Relaxed structures: Ba4SrAu5

The amount of Cd in Ba4SrAu5 was varied, by putting it in place of one Au atom (site 1 of 3) in cells of 20 and 10 atoms. In each cell the atoms and the lattice relaxed.

Ba4SrAu5 (P4/mmm), relaxed in r2SCAN+SOC:
{"group": "P4/mmm", "cell": {"a": 3.954, "c": 19.597}, "sites": [["Au", "1d", 0.5, 0.5, 0.5], ["Au", "2h", 0.5, 0.5, 0.0889], ["Au", "2h", 0.5, 0.5, 0.2965], ["Ba", "2g", 0, 0, 0.1943], ["Ba", "2g", 0, 0, 0.3983], ["Sr", "1a", 0, 0, 0]]}

Ba4SrAu5 (P4/mmm), relaxed in HSE06:
{"group": "P4/mmm", "cell": {"a": 3.997, "c": 19.813}, "sites": [["Au", "1d", 0.5, 0.5, 0.5], ["Au", "2h", 0.5, 0.5, 0.0898], ["Au", "2h", 0.5, 0.5, 0.2966], ["Ba", "2g", 0, 0, 0.1949], ["Ba", "2g", 0, 0, 0.3983], ["Sr", "1a", 0, 0, 0]]}

Cd substituting for Au (site 1 of 3) in Ba4SrAu5 (P4/mmm), 10% Cd, relaxed in r2SCAN:
{"group": "I4/mmm", "cell": {"a": 5.604, "c": 39.941}, "sites": [["Au", "2a", 0, 0, 0], ["Au", "4e", 0, 0, 0.1041], ["Au", "4e", 0, 0, 0.2058], ["Au", "4e", 0, 0, 0.2939], ["Au", "4e", 0, 0, 0.3975], ["Ba", "8g", 0, 0.5, 0.0536], ["Ba", "8g", 0, 0.5, 0.1537], ["Cd", "2b", 0, 0, 0.5], ["Sr", "4d", 0, 0.5, 0.25]]}

Cd substituting for Au (site 1 of 3) in Ba4SrAu5 (P4/mmm), 10% Cd, relaxed in PBEsol:
{"group": "I4/mmm", "cell": {"a": 5.503, "c": 39.241}, "sites": [["Au", "2a", 0, 0, 0], ["Au", "4e", 0, 0, 0.104], ["Au", "4e", 0, 0, 0.2055], ["Au", "4e", 0, 0, 0.2943], ["Au", "4e", 0, 0, 0.3977], ["Ba", "8g", 0, 0.5, 0.0537], ["Ba", "8g", 0, 0.5, 0.1535], ["Cd", "2b", 0, 0, 0.5], ["Sr", "4d", 0, 0.5, 0.25]]}

Cd substituting for Au (site 1 of 3) in Ba4SrAu5 (P4/mmm), 10% Cd, relaxed in r2SCAN+SOC:
{"group": "I4/mmm", "cell": {"a": 5.59, "c": 39.855}, "sites": [["Au", "2a", 0, 0, 0], ["Au", "4e", 0, 0, 0.1041], ["Au", "4e", 0, 0, 0.206], ["Au", "4e", 0, 0, 0.2937], ["Au", "4e", 0, 0, 0.3977], ["Ba", "8g", 0, 0.5, 0.0538], ["Ba", "8g", 0, 0.5, 0.1538], ["Cd", "2b", 0, 0, 0.5], ["Sr", "4d", 0, 0.5, 0.25]]}

Cd substituting for Au (site 1 of 3) in Ba4SrAu5 (P4/mmm), 10% Cd, relaxed in HSE06:
{"group": "I4/mmm", "cell": {"a": 5.642, "c": 40.393}, "sites": [["Au", "2a", 0, 0, 0], ["Au", "4e", 0, 0, 0.1042], ["Au", "4e", 0, 0, 0.2055], ["Au", "4e", 0, 0, 0.2941], ["Au", "4e", 0, 0, 0.3974], ["Ba", "8g", 0, 0.5, 0.0539], ["Ba", "8g", 0, 0.5, 0.1536], ["Cd", "2b", 0, 0, 0.5], ["Sr", "4d", 0, 0.5, 0.25]]}

Cd substituting for Au (site 1 of 3) in Ba4SrAu5 (P4/mmm), 20% Cd, relaxed in r2SCAN:
10
Lattice="3.9869 0 0 0 3.9869 0 0 0 20.1048" pbc="T T T"
Sr 0 0 0
Au 1.993 1.993 1.728
Ba 0 0 3.807
Au 1.993 1.993 5.825
Ba 0 0 7.767
Cd 1.993 1.993 10.052
Ba 0 0 12.338
Au 1.993 1.993 14.28
Ba 0 0 16.298
Au 1.993 1.993 18.377

Cd substituting for Au (site 1 of 3) in Ba4SrAu5 (P4/mmm), 20% Cd, relaxed in PBEsol:
10
Lattice="3.9175 0 0 0 3.9175 0 0 0 19.7304" pbc="T T T"
Sr 0 0 0
Au 1.959 1.959 1.709
Ba 0 0 3.743
Au 1.959 1.959 5.723
Ba 0 0 7.611
Cd 1.959 1.959 9.865
Ba 0 0 12.119
Au 1.959 1.959 14.007
Ba 0 0 15.987
Au 1.959 1.959 18.021

Cd substituting for Au (site 1 of 3) in Ba4SrAu5 (P4/mmm), 20% Cd, relaxed in r2SCAN+SOC:
10
Lattice="3.9805 0 0 0 3.9805 0 0 0 20.042" pbc="T T T"
Sr 0 0 0
Au 1.99 1.99 1.708
Ba 0 0 3.787
Au 1.99 1.99 5.808
Ba 0 0 7.725
Cd 1.99 1.99 10.021
Ba 0 0 12.317
Au 1.99 1.99 14.234
Ba 0 0 16.255
Au 1.99 1.99 18.334

Cd substituting for Au (site 1 of 3) in Ba4SrAu5 (P4/mmm), 20% Cd, relaxed in HSE06:
10
Lattice="4.0191 0 0 0 4.0191 0 0 0 20.2495" pbc="T T T"
Sr 0 0 0
Au 2.01 2.01 1.748
Ba 0 0 3.841
Au 2.01 2.01 5.875
Ba 0 0 7.818
Cd 2.01 2.01 10.125
Ba 0 0 12.432
Au 2.01 2.01 14.374
Ba 0 0 16.408
Au 2.01 2.01 18.502
